Relaxed structures: YPt2Si2

Films of YPt2Si2 with (100) faces were cut to different thicknesses. Each has the bulk's composition, and bare surfaces. Indices refer to the conventional cell of the ordered crystal (P4/nmm). The in-plane lattice was held at the bulk's, and all atoms relaxed.

YPt2Si2 (P4/nmm), relaxed in PBE (GPAW):
{"group": "P4/nmm", "origin": 2, "cell": {"a": 4.204, "c": 9.886}, "sites": [["Pt", "2a", 0.25, 0.75, 0], ["Pt", "2c", 0.25, 0.25, 0.624], ["Si", "2b", 0.25, 0.75, 0.5], ["Si", "2c", 0.25, 0.25, 0.8662], ["Y", "2c", 0.25, 0.25, 0.2551]]}

The (100) surface of YPt2Si2 (P4/nmm), 4.2 Å film, relaxed in PBE (GPAW):
10
Lattice="4.2039 0 0 0 9.8859 0 0 0 15.1" pbc="T T F"
Si 2.102 4.813 6.275
Si 0 8.525 6.387
Pt 0 6.046 6.481
Pt 2.102 9.574 6.723
Y 0 2.699 6.846
Y 2.102 7.187 8.254
Pt 0 0.312 8.377
Pt 2.102 3.84 8.619
Si 2.102 1.36 8.713
Si 0 5.072 8.825

The (100) surface of YPt2Si2 (P4/nmm), 6.3 Å film, relaxed in PBE (GPAW):
15
Lattice="4.2039 0 0 0 9.8859 0 0 0 17.2" pbc="T T F"
Si 2.102 4.905 6.332
Si 0 8.632 6.435
Pt 0 6.155 6.522
Y 0 2.547 6.666
Pt 2.102 9.774 6.667
Pt 0 0.035 8.6
Si 2.102 1.345 8.6
Pt 2.102 3.745 8.6
Si 0 4.965 8.6
Y 2.102 7.395 8.6
Y 0 2.547 10.534
Pt 2.102 9.774 10.533
Pt 0 6.155 10.678
Si 0 8.632 10.764
Si 2.102 4.905 10.867

The (100) surface of YPt2Si2 (P4/nmm), 8.4 Å film, relaxed in PBE (GPAW):
20
Lattice="4.2039 0 0 0 9.8859 0 0 0 19.3" pbc="T T F"
Si 2.102 4.902 6.347
Si 0 8.697 6.408
Pt 0 6.19 6.48
Y 0 2.535 6.696
Pt 2.102 9.79 6.71
Y 2.102 7.354 8.529
Pt 0 0.031 8.635
Pt 2.102 3.739 8.612
Si 0 4.966 8.551
Si 2.102 1.36 8.667
Si 0 8.526 10.633
Si 2.102 4.92 10.749
Pt 0 6.147 10.688
Pt 2.102 9.854 10.665
Y 0 2.532 10.771
Pt 0 0.096 12.59
Y 2.102 7.351 12.604
Pt 2.102 3.696 12.819
Si 2.102 1.189 12.892
Si 0 4.984 12.953
